Relaxed structures: RbFeMo2O8

Films of RbFeMo2O8 with (10-10) faces were cut to different thicknesses. Each has the bulk's composition, and bare surfaces. Indices refer to the conventional cell of the ordered crystal (P-3m1). The in-plane lattice was held at the bulk's, and all atoms relaxed.

RbFeMo2O8 (P-3m1), spin-polarized, relaxed in LDA (VASP):
{"group": "P-3m1", "cell": {"a": 5.506, "c": 7.065}, "sites": [["Fe", "1a", 0, 0, 0], ["Mo", "2d", "1/3", "2/3", 0.2302], ["O", "2d", "1/3", "2/3", 0.4748], ["O", "6i", 0.1566, 0.3131, 0.1517], ["Rb", "1b", 0, 0, 0.5]]}

The (10-10) surface of RbFeMo2O8 (P-3m1), 4.9 Å film, spin-polarized, relaxed in LDA (VASP):
12
Lattice="5.5047 0 0 0 7.0676 0 0 0 16.2351" pbc="T T F"
Mo 0 1.689 6.547
O 0 3.391 6.691
O 2.752 5.88 6.969
O 1.493 0.967 7.078
O 4.012 0.967 7.078
Fe 2.752 0 8.118
Rb 2.752 3.534 8.118
O 1.493 6.1 9.157
O 4.012 6.1 9.157
O 2.752 1.188 9.267
O 0 3.676 9.545
Mo 0 5.378 9.688

The (10-10) surface of RbFeMo2O8 (P-3m1), 9.7 Å film, spin-polarized, relaxed in LDA (VASP):
24
Lattice="5.5047 0 0 0 7.0676 0 0 0 21.0877" pbc="T T F"
Mo 0 1.705 6.716
O 2.752 5.885 6.825
O 0 3.399 6.912
O 1.501 0.972 7.224
O 4.004 0.972 7.224
Fe 2.752 6.963 8.067
Rb 2.752 3.604 8.26
O 1.452 6.031 9.017
O 4.053 6.031 9.017
O 2.752 1.165 9.534
O 0 3.715 9.793
Mo 0 5.445 9.84
Mo 2.752 1.623 11.247
O 2.752 3.352 11.295
O 0 5.903 11.554
O 1.3 1.037 12.071
O 4.204 1.037 12.071
Rb 0 3.464 12.828
Fe 0 0.105 13.021
O 1.251 6.096 13.864
O 4.253 6.096 13.864
O 2.752 3.669 14.176
O 0 1.182 14.263
Mo 2.752 5.363 14.372

The (10-10) surface of RbFeMo2O8 (P-3m1), 14.6 Å film, spin-polarized, relaxed in LDA (VASP):
36
Lattice="5.5047 0 0 0 7.0676 0 0 0 25.9404" pbc="T T F"
Mo 0 1.711 6.762
O 2.752 5.897 6.835
O 0 3.407 6.949
O 1.502 0.981 7.271
O 4.002 0.981 7.271
Fe 2.752 6.956 8.094
Rb 2.752 3.582 8.298
O 1.449 6.002 9.008
O 4.056 6.002 9.008
O 2.752 1.124 9.604
O 0 3.691 9.817
Mo 0 5.42 9.839
Mo 2.752 1.598 11.317
O 2.752 3.325 11.368
O 0 5.914 11.543
O 1.297 1.016 12.15
O 4.208 1.016 12.15
Fe 0 0 12.97
Rb 0 3.534 12.97
O 1.297 6.052 13.79
O 4.208 6.052 13.79
O 0 1.153 14.398
O 2.752 3.742 14.572
Mo 2.752 5.47 14.624
Mo 0 1.647 16.102
O 0 3.377 16.123
O 2.752 5.944 16.337
O 1.449 1.065 16.932
O 4.056 1.065 16.932
Rb 2.752 3.485 17.642
Fe 2.752 0.112 17.847
O 1.502 6.086 18.669
O 4.002 6.086 18.669
O 0 3.661 18.992
O 2.752 1.171 19.106
Mo 0 5.356 19.178
